Magnetic moments of Sr2VGe2O8 (P4bm)

The starting structure is that of Sr2TiSi2O8 (P4bm), with Ti replaced by V, and Si replaced by Ge.

Method
VASP relaxed the atoms and the lattice in PBE+U, with PBE PAW potentials (O, V_pv, Ge_d, Sr_sv), a 520 eV cutoff, Gaussian smearing of 0.05 eV, U = 3.25 eV on V d and 3×3×4 k-points along the computed cell's own vectors. r2SCAN was run once at that geometry, with no U, from the same starting spins. The spins are collinear and spin–orbit coupling is left out, so no moment has an orbital part. An atom's moment is the part within a sphere round it, so the atoms' moments needn't add up to the cell's. In a test, such moments on V to Ni lay typically 0.2 to 0.4 μB from measured ordered moments. In a test, a search of spin orders like the one below ended with antiparallel spins for three in four known antiferromagnets, and with parallel ones for seven in eight ferromagnets.

Computing times, on virtual CPUs of a shared server
Method | k-points | Work | Runs | Total CPU time
PBE+U (VASP) | 3×3×4 | 1 cell of 26 atoms, relaxed | 3 | 83 min
r2SCAN (VASP) | 3×3×4 | 1 cell of 26 atoms, fixed geometry | 1 | 51 min
A total includes any relaxation, mostly from another method's geometry, and further runs for band edges, spin states, other properties or references, whose cells and meshes can differ.

A machine-learned potential finds that the relaxed structure, once disturbed, distorts and gains about 10 meV per atom or more. The PBE+U formation energy is against the pure elements, each relaxed by the same method but with no U on V. It includes the fitted corrections of Wang et al. (2021) that the Materials Project uses: −0.687 eV for each O and −1.700 eV for each V. In a test on known compounds, such values lay typically 0.05 eV per atom from measured enthalpies, and over 0.18 in one case of ten. It doesn't show whether the crystal is stable against other compounds.

Results
Net spin moment of the 26-atom cell: PBE+U gives 2.00 μB, r2SCAN gives 2.00 μB
Formation energy: PBE+U gives −2.641 eV/atom
Volume: PBE+U gives 15.36 Å³ per atom

In PBE+U the state given has parallel spins, and a gap at the computed k-points. Its spins started with sizes of 3 μB on V. The crystal was first relaxed from a start with parallel spins, and one other pattern of signs was then tried at that geometry. The first state is the one given. The other had antiparallel spins that cancel, and lay within 1 meV per atom of V of it, above or below. So small a difference leaves the true order open. The relaxation kept the symmetry of the atoms and their starting spins. Any distortions of under 0.02 Å were then averaged out.

Structure
The crystal is tetragonal (P4bm). Its 26-atom cell in fractional coordinates:
a, b, c = 8.676, 8.676, 5.304 Å; α, β, γ = 90°, 90°, 90°
O 0.5 0 0.6668
O 0 0.5 0.6668
O 0.3684 0.8684 0.1966
O 0.6316 0.1316 0.1966
O 0.8684 0.6316 0.1966
O 0.1316 0.3684 0.1966
O 0.1947 0.9125 0.6873
O 0.8053 0.0875 0.6873
O 0.6947 0.5875 0.6873
O 0.3053 0.4125 0.6873
O 0.0875 0.1947 0.6873
O 0.9125 0.8053 0.6873
O 0.4125 0.6947 0.6873
O 0.5875 0.3053 0.6873
O 0.5 0.5 0.2445
O 0 0 0.2445
V 0.5 0.5 0.5588
V 0 0 0.5588
Ge 0.365 0.865 0.5227
Ge 0.635 0.135 0.5227
Ge 0.865 0.635 0.5227
Ge 0.135 0.365 0.5227
Sr 0.1711 0.6711 0.979
Sr 0.8289 0.3289 0.979
Sr 0.6711 0.8289 0.979
Sr 0.3289 0.1711 0.979

Spin moments in μB, in the same order of atoms:
PBE+U: 0.00 0.00 0.00 0.00 0.00 0.00 0.00 0.00 0.00 0.00 0.00 0.00 0.00 0.00 −0.09 −0.09 1.04 1.04 0.00 0.00 0.00 0.00 0.00 0.00 0.00 0.00
r2SCAN: 0.00 0.00 0.00 0.00 0.00 0.00 0.00 0.00 0.00 0.00 0.00 0.00 0.00 0.00 −0.11 −0.11 1.02 1.02 0.00 0.00 0.00 0.00 0.00 0.00 0.00 0.00